Relaxed structures: CoPd2Ni9

In CoPd2Ni9, every Pd atom was replaced by Fe, In or Pt. Each began in the structure of CoPd2Ni9, and the atoms and the lattice relaxed within its symmetry.

CoFe2Ni9 (P4/mmm), spin-polarized, relaxed in PBEsol (VASP):
{"group": "P4/mmm", "cell": {"a": 3.476, "c": 10.445}, "sites": [["Co", "1a", 0, 0, 0], ["Fe", "2g", 0, 0, 0.3326], ["Ni", "1c", 0.5, 0.5, 0], ["Ni", "2e", 0, 0.5, 0.5], ["Ni", "2h", 0.5, 0.5, 0.3328], ["Ni", "4i", 0, 0.5, 0.1657]]}

CoIn2Ni9 (P4/mmm), spin-polarized, relaxed in PBEsol (VASP):
{"group": "P4/mmm", "cell": {"a": 3.618, "c": 10.808}, "sites": [["Co", "1a", 0, 0, 0], ["In", "2g", 0, 0, 0.3264], ["Ni", "1c", 0.5, 0.5, 0], ["Ni", "2e", 0, 0.5, 0.5], ["Ni", "2h", 0.5, 0.5, 0.3263], ["Ni", "4i", 0, 0.5, 0.1494]]}

CoPt2Ni9 (P4/mmm), spin-polarized, relaxed in PBEsol (VASP):
{"group": "P4/mmm", "cell": {"a": 3.562, "c": 10.631}, "sites": [["Co", "1a", 0, 0, 0], ["Ni", "1c", 0.5, 0.5, 0], ["Ni", "2e", 0, 0.5, 0.5], ["Ni", "2h", 0.5, 0.5, 0.3269], ["Ni", "4i", 0, 0.5, 0.1564], ["Pt", "2g", 0, 0, 0.3297]]}

CoFe2Ni9 (P4/mmm), held on the lattice of CoPd2Ni9, spin-polarized, relaxed in PBEsol (VASP):
{"group": "P4/mmm", "cell": {"a": 3.55, "c": 10.608}, "sites": [["Co", "1a", 0, 0, 0], ["Fe", "2g", 0, 0, 0.3327], ["Ni", "1c", 0.5, 0.5, 0], ["Ni", "2e", 0, 0.5, 0.5], ["Ni", "2h", 0.5, 0.5, 0.3326], ["Ni", "4i", 0, 0.5, 0.1655]]}
